Relaxed structures: BiVO4

The amount of Hf in BiVO4 was varied, by putting it in place of one V atom in cells of 48 and 24 atoms. In each cell the atoms and the lattice relaxed.

BiVO4 (I41/amd), relaxed in vdW-DF2 (VASP):
{"group": "I4_1/amd", "origin": 2, "cell": {"a": 7.475, "c": 6.635}, "sites": [["Bi", "4b", 0, 0.25, 0.375], ["O", "16h", 0, 0.0686, 0.7073], ["V", "4a", 0, 0.25, 0.875]]}

BiVO4 (I41/amd), relaxed in r2SCAN+D3(BJ) (our DFT code):
{"group": "I4_1/amd", "origin": 2, "cell": {"a": 7.276, "c": 6.431}, "sites": [["Bi", "4b", 0, 0.25, 0.375], ["O", "16h", 0, 0.0685, 0.7059], ["V", "4a", 0, 0.25, 0.875]]}

BiVO4 (I41/amd), relaxed in PBE0 (our DFT code):
{"group": "I4_1/amd", "origin": 2, "cell": {"a": 7.309, "c": 6.41}, "sites": [["Bi", "4b", 0, 0.25, 0.375], ["O", "16h", 0, 0.0702, 0.7065], ["V", "4a", 0, 0.25, 0.875]]}

Hf substituting for V in BiVO4 (I41/amd), 12.5% Hf, relaxed in r2SCAN (our DFT code):
{"group": "I-42m", "cell": {"a": 10.335, "c": 12.984}, "sites": [["Bi", "4c", 0, 0.5, 0], ["Bi", "4e", 0, 0, 0.2542], ["Bi", "8i", 0.2458, 0.2458, 0.871], ["Hf", "2a", 0, 0, 0], ["O", "8i", 0.0904, 0.0904, 0.4159], ["O", "8i", 0.0976, 0.0976, 0.8991], ["O", "8i", 0.1565, 0.1565, 0.2039], ["O", "8i", 0.162, 0.162, 0.704], ["O", "16j", 0.0898, 0.409, 0.834], ["O", "16j", 0.1556, 0.3368, 0.0368], ["V", "2b", 0, 0, 0.5], ["V", "4d", 0, 0.5, 0.25], ["V", "8i", 0.2472, 0.2472, 0.1211]]}

Hf substituting for V in BiVO4 (I41/amd), 12.5% Hf, relaxed in PBEsol (our DFT code):
{"group": "I-42m", "cell": {"a": 10.333, "c": 12.911}, "sites": [["Bi", "4c", 0, 0.5, 0], ["Bi", "4e", 0, 0, 0.2539], ["Bi", "8i", 0.2467, 0.2467, 0.871], ["Hf", "2a", 0, 0, 0], ["O", "8i", 0.0906, 0.0906, 0.4156], ["O", "8i", 0.0975, 0.0975, 0.8987], ["O", "8i", 0.1568, 0.1568, 0.2051], ["O", "8i", 0.1617, 0.1617, 0.7038], ["O", "16j", 0.0903, 0.4095, 0.3346], ["O", "16j", 0.1555, 0.3368, 0.0362], ["V", "2b", 0, 0, 0.5], ["V", "4d", 0, 0.5, 0.25], ["V", "8i", 0.2472, 0.2472, 0.121]]}

Hf substituting for V in BiVO4 (I41/amd), 12.5% Hf, relaxed in vdW-DF2 (VASP):
{"group": "I-42m", "cell": {"a": 10.582, "c": 13.403}, "sites": [["Bi", "4c", 0, 0.5, 0], ["Bi", "4e", 0, 0, 0.2537], ["Bi", "8i", 0.2461, 0.2461, 0.8705], ["Hf", "2a", 0, 0, 0], ["O", "8i", 0.0906, 0.0906, 0.4168], ["O", "8i", 0.0974, 0.0974, 0.9009], ["O", "8i", 0.157, 0.157, 0.203], ["O", "8i", 0.1618, 0.1618, 0.703], ["O", "16j", 0.0903, 0.4095, 0.8333], ["O", "16j", 0.1558, 0.3377, 0.0375], ["V", "2b", 0, 0, 0.5], ["V", "4d", 0, 0.5, 0.25], ["V", "8i", 0.2477, 0.2477, 0.1207]]}

Hf substituting for V in BiVO4 (I41/amd), 12.5% Hf, relaxed in r2SCAN+D3(BJ) (our DFT code):
{"group": "I-42m", "cell": {"a": 10.295, "c": 12.962}, "sites": [["Bi", "4c", 0, 0.5, 0], ["Bi", "4e", 0, 0, 0.2538], ["Bi", "8i", 0.2464, 0.2464, 0.8711], ["Hf", "2a", 0, 0, 0], ["O", "8i", 0.0907, 0.0907, 0.4159], ["O", "8i", 0.0977, 0.0977, 0.8989], ["O", "8i", 0.1565, 0.1565, 0.2044], ["O", "8i", 0.1616, 0.1616, 0.7038], ["O", "16j", 0.0904, 0.4092, 0.8341], ["O", "16j", 0.1553, 0.337, 0.0368], ["V", "2b", 0, 0, 0.5], ["V", "4d", 0, 0.5, 0.25], ["V", "8i", 0.2473, 0.2473, 0.1211]]}

Hf substituting for V in BiVO4 (I41/amd), 25% Hf, spin-polarized, relaxed in r2SCAN (our DFT code):
{"group": "P-4m2", "cell": {"a": 7.303, "c": 6.539}, "sites": [["Bi", "1a", 0, 0, 0], ["Bi", "1c", 0.5, 0.5, 0.5], ["Bi", "2g", 0, 0.5, 0.7637], ["Hf", "1d", 0, 0, 0.5], ["O", "4j", 0, 0.1958, 0.7003], ["O", "4j", 0, 0.3182, 0.0998], ["O", "4k", 0.1812, 0.5, 0.4317], ["O", "4k", 0.3193, 0.5, 0.8329], ["V", "1b", 0.5, 0.5, 0], ["V", "2g", 0, 0.5, 0.2633]]}

Hf substituting for V in BiVO4 (I41/amd), 25% Hf, spin-polarized, relaxed in PBEsol (our DFT code):
{"group": "P-4m2", "cell": {"a": 7.304, "c": 6.503}, "sites": [["Bi", "1a", 0, 0, 0], ["Bi", "1c", 0.5, 0.5, 0.5], ["Bi", "2g", 0, 0.5, 0.7646], ["Hf", "1d", 0, 0, 0.5], ["O", "4j", 0, 0.1958, 0.7007], ["O", "4j", 0, 0.3182, 0.0993], ["O", "4k", 0.1813, 0.5, 0.4331], ["O", "4k", 0.3193, 0.5, 0.8318], ["V", "1b", 0.5, 0.5, 0], ["V", "2g", 0, 0.5, 0.264]]}

Hf substituting for V in BiVO4 (I41/amd), 25% Hf, spin-polarized, relaxed in PBEsol+U (VASP):
{"group": "P-4m2", "cell": {"a": 7.31, "c": 6.526}, "sites": [["Bi", "1a", 0, 0, 0], ["Bi", "1c", 0.5, 0.5, 0.5], ["Bi", "2g", 0, 0.5, 0.7628], ["Hf", "1d", 0, 0, 0.5], ["O", "4j", 0, 0.1955, 0.6996], ["O", "4j", 0, 0.3173, 0.0962], ["O", "4k", 0.1819, 0.5, 0.4333], ["O", "4k", 0.3185, 0.5, 0.8302], ["V", "1b", 0.5, 0.5, 0], ["V", "2g", 0, 0.5, 0.2625]]}

Hf substituting for V in BiVO4 (I41/amd), 25% Hf, spin-polarized, relaxed in vdW-DF2 (VASP):
{"group": "P-4m2", "cell": {"a": 7.479, "c": 6.751}, "sites": [["Bi", "1a", 0, 0, 0], ["Bi", "1c", 0.5, 0.5, 0.5], ["Bi", "2g", 0, 0.5, 0.7652], ["Hf", "1d", 0, 0, 0.5], ["O", "4j", 0, 0.1955, 0.6962], ["O", "4j", 0, 0.3184, 0.1011], ["O", "4k", 0.182, 0.5, 0.4291], ["O", "4k", 0.3192, 0.5, 0.8346], ["V", "1b", 0.5, 0.5, 0], ["V", "2g", 0, 0.5, 0.2635]]}

Hf substituting for V in BiVO4 (I41/amd), 25% Hf, spin-polarized, relaxed in r2SCAN+D3(BJ) (our DFT code):
{"group": "P-4m2", "cell": {"a": 7.278, "c": 6.528}, "sites": [["Bi", "1a", 0, 0, 0], ["Bi", "1c", 0.5, 0.5, 0.5], ["Bi", "2g", 0, 0.5, 0.7641], ["Hf", "1d", 0, 0, 0.5], ["O", "4j", 0, 0.1961, 0.7003], ["O", "4j", 0, 0.3178, 0.0995], ["O", "4k", 0.1815, 0.5, 0.4318], ["O", "4k", 0.3189, 0.5, 0.8327], ["V", "1b", 0.5, 0.5, 0], ["V", "2g", 0, 0.5, 0.2633]]}

Hf substituting for V in BiVO4 (I41/amd), 25% Hf, spin-polarized, relaxed in PBE0 (our DFT code):
{"group": "P-4m2", "cell": {"a": 7.308, "c": 6.502}, "sites": [["Bi", "1a", 0, 0, 0], ["Bi", "1c", 0.5, 0.5, 0.5], ["Bi", "2g", 0, 0.5, 0.7622], ["Hf", "1d", 0, 0, 0.5], ["O", "4j", 0, 0.1948, 0.703], ["O", "4j", 0, 0.3188, 0.1013], ["O", "4k", 0.1797, 0.5, 0.4313], ["O", "4k", 0.3203, 0.5, 0.8338], ["V", "1b", 0.5, 0.5, 0], ["V", "2g", 0, 0.5, 0.2629]]}

Hf substituting for V in BiVO4 (I41/amd), 25% Hf, spin-polarized, relaxed in HSE06 (our DFT code):
{"group": "P-4m2", "cell": {"a": 7.309, "c": 6.503}, "sites": [["Bi", "1a", 0, 0, 0], ["Bi", "1c", 0.5, 0.5, 0.5], ["Bi", "2g", 0, 0.5, 0.7621], ["Hf", "1d", 0, 0, 0.5], ["O", "4j", 0, 0.1949, 0.7028], ["O", "4j", 0, 0.3188, 0.1012], ["O", "4k", 0.1797, 0.5, 0.4314], ["O", "4k", 0.3203, 0.5, 0.8337], ["V", "1b", 0.5, 0.5, 0], ["V", "2g", 0, 0.5, 0.2629]]}
